Crystal record: CaCuFeF7 (C2/c)

The starting structure is that of BaCuInF7 (C2/c), with In replaced by Fe, and Ba replaced by Ca.

VASP relaxed the atoms and the lattice in PBE+U, with PBE PAW potentials (F, Ca_pv, Fe_pv, Cu), a 520 eV cutoff, Gaussian smearing of 0.05 eV, U = 5.3 eV on Fe d and 4×4×4 k-points along the computed cell's own vectors. r2SCAN was run once at that geometry, with no U, from the same starting spins. The spins are collinear and spin–orbit coupling is left out, so no moment has an orbital part. An atom's moment is the part within a sphere round it, so the atoms' moments needn't add up to the cell's. In a test, such moments on V to Ni lay typically 0.2 to 0.4 μB from measured ordered moments. In a test, a search of spin orders like the one below ended with antiparallel spins for three in four known antiferromagnets, and with parallel ones for seven in eight ferromagnets.

Computing times, on virtual CPUs of a shared server
Method | k-points | Work | Runs | Total CPU time
PBE+U (VASP) | 4×4×4 | 1 cell of 20 atoms, relaxed | 8 | 7 h
r2SCAN (VASP) | 4×4×4 | 1 cell of 20 atoms, fixed geometry | 1 | 2.4 h
A total includes any relaxation, mostly from another method's geometry, and further runs for band edges, spin states, other properties or references, whose cells and meshes can differ.

The atoms moved far, or the cell changed much in shape, as it relaxed. So its bonds may not be those of the starting structure. The PBE+U formation energy is against the pure elements, each relaxed by the same method but with no U on Fe. It includes the fitted corrections of Wang et al. (2021) that the Materials Project uses: −0.462 eV for each F and −2.256 eV for each Fe. In a test on known compounds, such values lay typically 0.05 eV per atom from measured enthalpies, and over 0.18 in one case of ten. It doesn't show whether the crystal is stable against other compounds.

The crystal is monoclinic (C2/c). Its 20-atom cell in JSON:
{"lattice_angstrom": [[5.0315, -4.1639, 0.6267], [5.0315, 4.1639, 0.6267], [-3.8803, 0.0, 6.1182]], "species": ["F", "F", "F", "F", "F", "F", "F", "F", "F", "F", "F", "F", "F", "F", "Ca", "Ca", "Fe", "Fe", "Cu", "Cu"], "fractional": [[0.2926, 0.0928, 0.1508], [0.0928, 0.2926, 0.6508], [0.7074, 0.9072, 0.8492], [0.9072, 0.7074, 0.3492], [0.9028, 0.0972, 0.25], [0.0972, 0.9028, 0.75], [0.5188, 0.7062, 0.0075], [0.4812, 0.2938, 0.9925], [0.7062, 0.5188, 0.5075], [0.7172, 0.0956, 0.5353], [0.0956, 0.7172, 0.0353], [0.9044, 0.2828, 0.9647], [0.2938, 0.4812, 0.4925], [0.2828, 0.9044, 0.4647], [0.5999, 0.4001, 0.75], [0.4001, 0.5999, 0.25], [0.0, 0.0, 0.5], [0.0, 0.0, 0.0], [0.5, 0.0, 0.0], [0.0, 0.5, 0.5]]}

Spin moments in μB, in the same order of atoms:
PBE+U: 0.00 0.00 0.00 0.00 0.00 0.00 0.07 0.07 −0.07 0.10 −0.10 −0.10 −0.07 0.10 0.00 0.00 4.41 −4.41 0.68 −0.68
r2SCAN: −0.03 0.03 −0.03 0.03 0.00 0.00 0.06 0.06 −0.06 0.12 −0.12 −0.12 −0.06 0.12 0.00 0.00 4.26 −4.26 0.74 −0.74

Property | Method and value
Net spin moment of the 20-atom cell | PBE+U gives 0.00 μB, r2SCAN gives 0.00 μB
Formation energy | PBE+U gives −2.849 eV/atom
Volume | PBE+U gives 13.83 Å³ per atom

In PBE+U the state given has antiparallel spins that cancel, and a gap at the computed k-points. Its spins started with sizes of 5 μB on Fe and 1 μB on Cu. The crystal was first relaxed from a start with parallel spins, and two other patterns of signs were then tried at that geometry. The lower lay 26 meV per atom of Cu or Fe below the first state, so it was relaxed in its turn and is the one given. The first had parallel spins, with a net moment of 12.00 μB for this cell. An order that wasn't tried may lie lower. The relaxation kept the symmetry of the atoms and their starting spins. Any distortions of under 0.02 Å were then averaged out.